Relaxed structures: SrRhAuGa2

Films of SrRhAuGa2 with (110) faces were cut to different thicknesses. Each has the bulk's composition, and bare surfaces. Indices refer to the conventional cell of the ordered crystal (Cmme). On the tetragonal axes of the simpler crystal in which Ga and Sr aren't told apart, (110) is of the type {100}. The in-plane lattice was held at the bulk's, and all atoms relaxed.

SrRhAuGa2 (P4/nmm), relaxed in PBEsol:
{"group": "P4/nmm", "origin": 2, "cell": {"a": 4.356, "c": 10.408}, "sites": [["Au", "2c", 0.25, 0.25, 0.361], ["Ga", "2b", 0.25, 0.75, 0.5], ["Ga", "2c", 0.25, 0.25, 0.1108], ["Rh", "2a", 0.25, 0.75, 0], ["Sr", "2c", 0.25, 0.25, 0.765]]}

SrRhAuGa2 (P4/nmm), relaxed in r2SCAN+D3(BJ)-ATM:
{"group": "P4/nmm", "origin": 2, "cell": {"a": 4.376, "c": 10.398}, "sites": [["Au", "2c", 0.25, 0.25, 0.3618], ["Ga", "2b", 0.25, 0.75, 0.5], ["Ga", "2c", 0.25, 0.25, 0.1096], ["Rh", "2a", 0.25, 0.75, 0], ["Sr", "2c", 0.25, 0.25, 0.7635]]}

The (110) surface of SrRhAuGa2 (P4/nmm), 4.4 Å film, relaxed in r2SCAN:
10
Lattice="10.4449 0 0 0 4.3916 0 0 0 15.1802" pbc="T T F"
Ga 5.192 0.009 6.273
Sr 8.059 2.205 6.449
Ga 1.263 2.205 6.458
Rh 0.18 0.009 6.739
Au 3.857 2.205 6.669
Rh 10.265 2.205 8.441
Au 6.588 0.009 8.511
Sr 2.386 0.009 8.731
Ga 9.182 0.009 8.723
Ga 5.253 2.205 8.907

The (110) surface of SrRhAuGa2 (P4/nmm), 4.4 Å film, relaxed in PBEsol:
10
Lattice="10.4075 0 0 0 4.3564 0 0 0 15.1802" pbc="T T F"
Ga 5.104 0.009 6.334
Ga 1.245 2.187 6.398
Sr 8.064 2.187 6.5
Au 3.803 2.187 6.662
Rh 0.143 0.009 6.754
Rh 10.264 2.187 8.426
Au 6.604 0.009 8.518
Sr 2.343 0.009 8.68
Ga 9.162 0.009 8.783
Ga 5.303 2.187 8.846

The (110) surface of SrRhAuGa2 (P4/nmm), 4.4 Å film, relaxed in r2SCAN+D3(BJ)-ATM:
10
Lattice="10.3995 0 0 0 4.3759 0 0 0 15.1802" pbc="T T F"
Ga 5.192 0.009 6.268
Sr 8.021 2.197 6.442
Ga 1.261 2.197 6.451
Rh 0.167 0.009 6.734
Au 3.845 2.197 6.66
Rh 10.232 2.197 8.446
Au 6.554 0.009 8.52
Sr 2.379 0.009 8.738
Ga 9.138 0.009 8.729
Ga 5.207 2.197 8.912

The (110) surface of SrRhAuGa2 (P4/nmm), 6.5 Å film, relaxed in r2SCAN:
15
Lattice="10.4449 0 0 0 4.3916 0 0 0 17.3604" pbc="T T F"
Ga 1.123 2.207 6.402
Sr 8.108 2.207 6.514
Ga 5.14 0.011 6.576
Au 3.694 2.207 6.645
Rh 0.084 0.011 6.68
Sr 2.392 0.011 8.68
Au 6.694 0.011 8.68
Ga 9.234 0.011 8.68
Ga 5.316 2.207 8.68
Rh 10.427 2.207 8.68
Rh 0.084 0.011 10.68
Au 3.694 2.207 10.716
Ga 5.14 0.011 10.784
Sr 8.108 2.207 10.846
Ga 1.123 2.207 10.958

The (110) surface of SrRhAuGa2 (P4/nmm), 6.5 Å film, relaxed in PBEsol:
15
Lattice="10.4075 0 0 0 4.3564 0 0 0 17.3604" pbc="T T F"
Ga 1.132 2.189 6.405
Ga 5.111 0.011 6.54
Sr 8.111 2.189 6.532
Au 3.685 2.189 6.625
Rh 0.086 0.011 6.711
Sr 2.391 0.011 8.68
Au 6.644 0.011 8.68
Ga 9.165 0.011 8.68
Ga 5.274 2.189 8.68
Rh 10.385 2.189 8.68
Rh 0.086 0.011 10.649
Au 3.685 2.189 10.735
Ga 5.111 0.011 10.821
Sr 8.111 2.189 10.828
Ga 1.132 2.189 10.956

The (110) surface of SrRhAuGa2 (P4/nmm), 6.5 Å film, relaxed in r2SCAN+D3(BJ)-ATM:
15
Lattice="10.3995 0 0 0 4.3759 0 0 0 17.3604" pbc="T T F"
Ga 1.121 2.199 6.405
Ga 5.125 0.011 6.545
Sr 8.065 2.199 6.506
Au 3.686 2.199 6.632
Rh 0.08 0.011 6.682
Sr 2.393 0.011 8.68
Au 6.652 0.011 8.68
Ga 9.184 0.011 8.68
Ga 5.289 2.199 8.68
Rh 10.382 2.199 8.68
Rh 0.08 0.011 10.678
Au 3.686 2.199 10.728
Ga 5.125 0.011 10.816
Sr 8.065 2.199 10.854
Ga 1.121 2.199 10.955

The (110) surface of SrRhAuGa2 (P4/nmm), 8.7 Å film, relaxed in r2SCAN:
20
Lattice="10.4449 0 0 0 4.3916 0 0 0 19.5406" pbc="T T F"
Ga 5.184 0.013 6.318
Ga 1.165 2.209 6.466
Au 3.798 2.209 6.523
Sr 8.051 2.209 6.507
Rh 0.128 0.013 6.722
Au 6.619 0.013 8.566
Sr 2.479 0.013 8.671
Ga 9.238 0.013 8.712
Ga 5.223 2.209 8.726
Rh 10.432 2.209 8.694
Rh 0.013 0.013 10.847
Ga 5.222 0.013 10.815
Ga 1.207 2.209 10.828
Sr 7.966 2.209 10.87
Au 3.826 2.209 10.975
Rh 10.317 2.209 12.818
Sr 2.394 0.013 13.034
Au 6.647 0.013 13.018
Ga 9.28 0.013 13.075
Ga 5.261 2.209 13.223

The (110) surface of SrRhAuGa2 (P4/nmm), 8.7 Å film, relaxed in PBEsol:
20
Lattice="10.4075 0 0 0 4.3564 0 0 0 19.5406" pbc="T T F"
Ga 5.149 0.013 6.355
Ga 1.162 2.191 6.468
Au 3.762 2.191 6.529
Sr 8.051 2.191 6.546
Rh 0.105 0.013 6.759
Au 6.594 0.013 8.578
Sr 2.46 0.013 8.671
Ga 9.176 0.013 8.742
Ga 5.195 2.191 8.717
Rh 10.386 2.191 8.696
Rh 0.021 0.013 10.845
Ga 5.213 0.013 10.824
Ga 1.232 2.191 10.799
Sr 7.948 2.191 10.869
Au 3.813 2.191 10.963
Rh 10.302 2.191 12.782
Sr 2.357 0.013 12.995
Au 6.645 0.013 13.011
Ga 9.246 0.013 13.073
Ga 5.258 2.191 13.186

The (110) surface of SrRhAuGa2 (P4/nmm), 8.7 Å film, relaxed in r2SCAN+D3(BJ)-ATM:
20
Lattice="10.3995 0 0 0 4.3759 0 0 0 19.5406" pbc="T T F"
Ga 5.169 0.013 6.322
Ga 1.162 2.201 6.464
Au 3.781 2.201 6.523
Sr 8.014 2.201 6.505
Rh 0.124 0.013 6.725
Au 6.591 0.013 8.572
Sr 2.471 0.013 8.673
Ga 9.193 0.013 8.715
Ga 5.198 2.201 8.724
Rh 10.388 2.201 8.695
Rh 0.011 0.013 10.846
Ga 5.202 0.013 10.816
Ga 1.206 2.201 10.825
Sr 7.928 2.201 10.867
Au 3.809 2.201 10.968
Rh 10.276 2.201 12.816
Sr 2.386 0.013 13.036
Au 6.618 0.013 13.018
Ga 9.237 0.013 13.076
Ga 5.231 2.201 13.218
